Relaxed structures: SrMg7Al5

One point defect at a time was put into SrMg7Al5: Mg vacancy (next to 5 Al, 5 Mg and 2 Sr); Mg-on-Al antisite (12-fold site). The perfect cell has 26 atoms. Its lattice was held, and the atoms relaxed.

A neutral Mg vacancy (next to 5 Al, 5 Mg and 2 Sr) in SrMg7Al5 (Cm), 26-atom cell, relaxed in r2SCAN:
25
Lattice="2.8149 4.9521 4.9783 2.8149 -4.9521 4.9783 8.4446 4.9521 -4.9783" pbc="T T T"
Al 4.202 2.447 -2.461
Al 9.867 7.471 -2.419
Mg 8.469 4.944 -1.421
Mg 2.817 2.151 0.041
Mg 8.441 2.098 0.055
Mg 5.638 3.479 0.072
Mg 11.252 3.481 0.08
Mg 8.429 4.949 1.522
Mg 2.825 -0.02 2.222
Mg 8.434 0.005 2.286
Al 9.87 7.382 2.529
Al 4.252 2.537 2.579
Al 7.001 2.539 2.596
Al 9.84 2.527 2.562
Al 11.272 4.942 2.83
Al 5.617 4.964 2.83
Mg 5.608 0.022 3.561
Mg 11.262 2.841 5.028
Sr 2.857 4.921 4.988
Sr 8.404 4.923 4.971
Mg 2.861 1.449 5.051
Mg 8.401 1.452 5.063
Mg 5.64 0.01 6.499
Al 4.253 2.42 7.514
Al 7.008 2.438 7.497

A neutral Mg vacancy (next to 5 Al, 5 Mg and 2 Sr) in SrMg7Al5 (Cm), 26-atom cell, relaxed in PBEsol:
25
Lattice="2.8056 4.9443 4.9752 2.8056 -4.9443 4.9752 8.417 4.9443 -4.9752" pbc="T T T"
Al 4.191 2.44 -2.452
Al 9.835 7.459 -2.418
Mg 8.446 4.935 -1.429
Mg 2.809 2.147 0.044
Mg 8.412 2.086 0.06
Mg 5.623 3.467 0.08
Mg 11.211 3.472 0.072
Mg 8.4 4.94 1.521
Mg 2.815 -0.031 2.167
Mg 8.407 0.004 2.279
Al 9.835 7.367 2.533
Al 4.234 2.537 2.592
Al 6.981 2.54 2.614
Al 9.809 2.523 2.562
Al 11.234 4.934 2.834
Al 5.599 4.953 2.866
Mg 5.584 0.027 3.552
Mg 2.868 1.455 5.04
Mg 11.226 2.84 5.028
Sr 2.839 4.917 4.974
Sr 8.385 4.914 4.958
Mg 8.358 1.456 5.063
Mg 5.624 0.015 6.493
Al 4.236 2.416 7.507
Al 6.989 2.433 7.493

A neutral Mg-on-Al antisite (12-fold site) in SrMg7Al5 (Cm), 26-atom cell, relaxed in r2SCAN:
26
Lattice="2.8149 4.9521 4.9783 2.8149 -4.9521 4.9783 8.4446 4.9521 -4.9783" pbc="T T T"
Al 4.208 2.438 -2.43
Al 7.022 2.468 -2.44
Al 9.863 2.475 -2.442
Al 9.863 7.43 -2.442
Mg 8.437 4.952 -1.418
Sr 0.029 0 0.032
Sr 5.602 0 0.032
Mg 2.821 2.104 0.049
Mg 8.439 2.155 0.052
Mg 5.615 3.496 0.071
Mg 11.274 3.484 0.058
Mg 11.274 6.42 0.058
Mg 8.392 4.952 1.525
Mg 8.434 0 2.213
Mg 2.825 0 2.285
Al 4.241 -2.509 2.548
Al 4.241 2.509 2.548
Al 7.022 2.514 2.549
Al 9.836 2.484 2.538
Al 5.632 4.952 2.842
Mg 11.259 4.952 2.853
Mg 5.639 0 3.566
Mg 8.43 1.456 5.049
Mg 5.636 2.848 5.027
Mg 11.253 2.797 5.03
Mg 5.68 0 6.503

A neutral Mg-on-Al antisite (12-fold site) in SrMg7Al5 (Cm), 26-atom cell, relaxed in PBEsol:
26
Lattice="2.8056 4.9443 4.9752 2.8056 -4.9443 4.9752 8.417 4.9443 -4.9752" pbc="T T T"
Al 4.195 2.433 -2.426
Al 7 2.464 -2.439
Al 9.829 2.471 -2.439
Al 9.829 7.418 -2.439
Mg 8.408 4.944 -1.423
Sr 0.031 0 0.028
Sr 5.582 0 0.027
Mg 2.812 2.09 0.051
Mg 8.411 2.144 0.052
Mg 5.597 3.484 0.068
Mg 11.237 3.473 0.059
Mg 11.237 6.415 0.059
Mg 8.369 4.944 1.525
Mg 8.404 0 2.202
Mg 2.817 0 2.275
Al 7.001 2.511 2.549
Al 9.806 2.48 2.536
Al 4.224 -2.506 2.55
Al 4.224 2.506 2.55
Al 5.614 4.944 2.849
Mg 11.223 4.944 2.86
Mg 5.622 0 3.558
Mg 8.402 1.46 5.043
Mg 11.216 2.8 5.028
Mg 5.618 2.854 5.026
Mg 5.656 0 6.502
